Relaxed structures: In2Al3As4Sb

In In2Al3As4Sb, one As atom in 12 (site 2 of 2) was replaced by S, Sn or Te. All runs used one cell of 30 atoms, in which the atoms and the lattice relaxed.

In2Al3As4Sb (I-4m2), relaxed in r2SCAN:
{"group": "I-4m2", "cell": {"a": 4.2, "c": 29.776}, "sites": [["Al", "2a", 0, 0, 0], ["Al", "4e", 0, 0, 0.1965], ["As", "4f", 0, 0.5, 0.1514], ["As", "4f", 0, 0.5, 0.5448], ["In", "4e", 0, 0, 0.402], ["Sb", "2d", 0, 0.5, 0.75]]}

S substituting for As (site 2 of 2) in In2Al3As4Sb (I-4m2), 1 in 12, relaxed in r2SCAN:
30
Lattice="4.2025 4.2013 0 4.1972 -8.3974 0 -2.1012 -2.1007 -14.8977" pbc="T T T"
As 4.225 -6.303 -13.582
S -0.001 -2.1 -13.624
As 4.173 -2.093 -13.582
In 4.19 -8.361 -11.957
In 0.005 -4.236 -11.957
In 4.199 -4.198 -11.984
As 2.085 -8.409 -10.393
As 2.11 -4.188 -10.393
As 2.1 0.001 -10.394
Al 2.098 -6.299 -9.054
Al 2.1 -2.098 -9.038
Al 2.101 2.1 -9.038
Sb 4.194 -6.298 -7.452
Sb 4.204 -2.098 -7.452
Sb -0.001 -2.1 -7.444
Al 4.197 -8.394 -5.845
Al 4.199 -4.198 -5.85
Al 4.201 -0.002 -5.845
As 2.101 -4.207 -4.507
As 6.297 -4.188 -4.507
As 2.1 0.001 -4.505
In 6.303 -6.288 -2.928
In 2.095 -2.107 -2.928
In 6.3 -2.097 -2.904
As 4.214 -6.302 -1.316
As 4.184 -2.094 -1.316
As 4.202 2.102 -1.31
Al 4.199 -4.198 -0.001
Al 0.032 0 -0.007
Al 4.169 0.002 -0.007

S substituting for As (site 2 of 2) in In2Al3As4Sb (I-4m2), 1 in 12, relaxed in PBEsol:
30
Lattice="4.1957 4.1927 0 4.1905 -8.3801 0 -2.0979 -2.0963 -14.8244" pbc="T T T"
Al -2.058 -2.096 -14.822
Al 2.056 -2.095 -14.822
As 4.217 -6.288 -13.518
S -0.001 -2.095 -13.535
As 4.168 -2.091 -13.518
In 4.182 -8.343 -11.904
In 0.007 -4.228 -11.904
In 4.192 -4.189 -11.928
As 2.097 0.001 -10.352
As 2.082 -8.394 -10.348
As 2.106 -4.177 -10.348
Al 2.094 -6.286 -9.017
Al 2.097 -2.092 -8.996
Al 2.097 2.094 -8.996
Sb 4.186 -6.284 -7.418
Sb -0.001 -2.095 -7.407
Sb 4.198 -2.095 -7.418
Al 4.19 -8.375 -5.814
Al 4.192 -4.189 -5.82
Al 4.195 -0.003 -5.814
As 2.098 -4.201 -4.481
As 6.286 -4.177 -4.481
As 2.097 0.001 -4.479
In 6.296 -6.273 -2.912
In 2.089 -2.105 -2.912
In 6.29 -2.093 -2.884
As 4.21 -6.29 -1.312
As 4.174 -2.088 -1.312
As 4.195 2.097 -1.303
Al 4.192 -4.189 -0.004

Sn substituting for As (site 2 of 2) in In2Al3As4Sb (I-4m2), 1 in 12, relaxed in r2SCAN:
30
Lattice="4.2378 4.1843 0 4.2333 -8.3642 0 -2.1189 -2.0922 -15.0919" pbc="T T T"
Sn -0.001 -2.091 -13.826
As 4.185 -6.296 -13.737
As 4.284 -2.067 -13.737
In 4.235 -4.181 -12.133
In 4.237 -8.356 -12.014
In -0.005 -4.191 -12.014
As 2.083 -8.347 -10.482
As 2.149 -4.2 -10.482
As 2.118 0.001 -10.432
Al 2.116 -6.274 -9.112
Al 6.348 -6.255 -9.116
Al 2.121 -2.108 -9.116
Sb 4.232 -6.28 -7.524
Sb -0.001 -2.091 -7.541
Sb 4.238 -2.082 -7.524
Al 4.235 -4.181 -5.921
Al 0.001 -0.014 -5.92
Al 4.235 0.015 -5.92
As 2.115 -4.158 -4.594
As 6.355 -4.204 -4.594
As 2.118 0.001 -4.601
In 2.142 -2.065 -2.972
In 6.354 -2.089 -3.025
In 2.094 2.066 -2.972
As 4.192 -6.254 -1.409
As 4.278 -2.109 -1.409
As 4.237 2.093 -1.446
Al 8.34 -4.185 -0.079
Al 4.367 0.007 -0.079
Al 4.235 -4.181 -0.01

Sn substituting for As (site 2 of 2) in In2Al3As4Sb (I-4m2), 1 in 12, relaxed in PBEsol:
30
Lattice="4.2259 4.179 0 4.2158 -8.3478 0 -2.113 -2.0895 -15.0436" pbc="T T T"
Sn -0.002 -2.088 -13.782
As 4.169 -6.287 -13.68
As 4.269 -2.057 -13.68
In 4.219 -4.172 -12.101
In -0.009 -4.177 -11.983
In 0.006 0.001 -11.983
As 2.072 -8.332 -10.457
As 2.141 -4.192 -10.457
As 2.111 0.002 -10.403
Al 2.106 -6.262 -9.089
Al 6.325 -6.239 -9.093
Al 2.113 -2.106 -9.093
Sb 4.215 -6.269 -7.5
Sb -0.002 -2.088 -7.518
Sb 4.223 -2.075 -7.5
Al 4.219 -4.172 -5.901
Al 0.001 -0.015 -5.9
Al 4.222 0.019 -5.9
As 6.332 -4.197 -4.572
As 2.107 -4.147 -4.572
As 2.111 0.002 -4.582
In 2.136 -2.058 -2.959
In 6.332 -2.083 -3.017
In 2.086 2.061 -2.959
As 4.174 -6.242 -1.403
As 4.265 -2.102 -1.403
As 4.224 2.091 -1.441
Al 8.305 -4.175 -0.077
Al 4.36 0.01 -0.077
Al 4.219 -4.172 -0.004

Te substituting for As (site 2 of 2) in In2Al3As4Sb (I-4m2), 1 in 12, relaxed in r2SCAN:
30
Lattice="4.2403 4.225 0 4.241 -8.4507 0 -2.1201 -2.1125 -14.9917" pbc="T T T"
As 4.207 -6.319 -13.675
As 4.275 -2.131 -13.675
Te 0 -2.113 -13.616
In 4.241 -4.225 -12.051
In 4.229 -8.235 -11.876
In 0.012 -4.441 -11.876
As 2.076 -8.452 -10.412
As 2.166 -4.224 -10.412
As 2.12 0 -10.378
Al 2.121 -6.338 -9.066
Al 6.361 -6.328 -9.055
Al 2.12 -2.123 -9.055
Sb 4.239 -6.342 -7.479
Sb 0 -2.113 -7.478
Sb 4.243 -2.109 -7.479
Al 4.241 -4.225 -5.887
Al 0 0.001 -5.886
Al 4.241 -0.001 -5.886
As 2.12 -4.219 -4.56
As 6.362 -4.232 -4.56
As 2.12 0 -4.566
In 6.348 -6.347 -2.985
In 2.133 -2.104 -2.985
In 6.361 -2.113 -2.99
As 4.233 -6.326 -1.388
As 4.248 -2.125 -1.388
As 4.24 2.112 -1.406
Al 8.321 -4.223 -0.137
Al 4.4 -0.003 -0.137
Al 4.241 -4.225 -0.042

Te substituting for As (site 2 of 2) in In2Al3As4Sb (I-4m2), 1 in 12, relaxed in PBEsol:
30
Lattice="4.2301 4.2171 0 4.2282 -8.4322 0 -2.1151 -2.1085 -14.934" pbc="T T T"
As 4.196 -6.307 -13.615
Te 0 -2.108 -13.565
As 4.262 -2.124 -13.615
In 4.229 -4.216 -12.007
In 4.217 -8.228 -11.835
In 0.011 -4.42 -11.835
As 2.067 -8.433 -10.375
As 2.161 -4.215 -10.375
As 2.115 0 -10.338
Al 2.114 -6.324 -9.036
Al 6.346 -6.313 -9.021
Al 2.112 -2.119 -9.021
Sb 4.226 -6.328 -7.452
Sb 4.231 -2.104 -7.452
Sb 0 -2.108 -7.446
Al 4.227 -8.43 -5.86
Al 4.229 -4.216 -5.864
Al 4.23 -0.001 -5.86
As 2.114 -4.211 -4.539
As 6.344 -4.221 -4.539
As 2.115 0 -4.545
In 6.33 -6.332 -2.973
In 2.127 -2.1 -2.973
In 6.344 -2.107 -2.976
As 4.222 -6.309 -1.386
As 4.236 -2.123 -1.386
As 4.23 2.109 -1.406
Al 8.301 -4.212 -0.137
Al 4.386 -0.002 -0.137
Al 4.229 -4.216 -0.038
